Computed properties of SrIn5 (F-43m)

This crystal was modelled from SrMg5 (F-43m) by replacing Mg by In.

Method
Our DFT code relaxed the cell in PBEsol, with our DFT code's soft PAW datasets, plane waves to 420 eV, Gaussian smearing of 0.1 eV. A copy was also relaxed with the machine-learned potential PET-OMAD-S.

Computing times, on virtual CPUs of a shared AMD EPYC server
Method | k-points | One run
PBEsol (our DFT code) | 7×7×7 | 18 s on 1 CPU
r2SCAN (our DFT code) | 7×7×7 | 43 s on 1 CPU
rMS-RPBEl (VASP) | 7×7×7 | not given
HSE06 (our DFT code) | 6×6×6 | 51 s on 4 CPUs
PET-OMAD-S | n/a | 1 s on 1 CPU
One run is the wall time to compute the 6-atom cell from scratch, at fixed geometry with those k-points, plus any analysis of its bands, orbitals and charges, which differs between methods.

PBEsol: This metal's shear constants change too much with the k-mesh or smearing to give. The plasma energy is the unscreened one, from the bands' slopes on the Fermi surface, which was sampled on a fine grid of its own, and not on the k-mesh. It is not the plasmon's energy, which is shifted by transitions between bands. Among metals that have been measured, Drude fits to optical data mostly come within 10% of such values for simple and noble metals. They are up to about 40% lower for transition metals and their compounds, and lower still for strongly correlated ones. The product ρλ of resistivity and mean free path follows from the Fermi surface alone, which was sampled on a fine grid of its own, and not on the k-mesh. It assumes one mean free path λ for all electrons, and gives neither ρ nor λ by itself. The smaller it is, the less resistivity a thin film's or wire's surfaces add. As a guide to real films it is rough: among metals that have been measured, fits to resistivity against thickness match it for some, and are larger for most, at times tenfold.

Structure
The crystal is cubic (F-43m). Its primitive cell in POSCAR format:
SrIn5
1.0
0 4.363 4.363
4.363 0 4.363
4.363 4.363 0
In Sr
5 1
Direct
0.75 0.75 0.75
0.3755 0.8734 0.3755
0.3755 0.3755 0.8734
0.3755 0.3755 0.3755
0.8734 0.3755 0.3755
0 0 0

Stability
At 0 K, PBEsol finds no imaginary vibration in a supercell of 48 atoms, though r2SCAN in our DFT code finds an imaginary vibration in a supercell of 48 atoms, which may only come from too few k-points.

Properties
Formation energy (eV/atom): PBEsol gives −0.195, PET-OMAD-S gives −0.186
Volume per atom (Å³): PBEsol gives 27.68, PET-OMAD-S gives 27.53
Drude plasma energy (mean over directions), in eV: PBEsol gives 6.24
Resistivity times mean free path, ρλ (mean over directions), in 10⁻¹⁶ Ω m²: PBEsol gives 10.8

It has no band gap in PBEsol, and the states at the Fermi level are mainly In p. It has none in HSE06 either.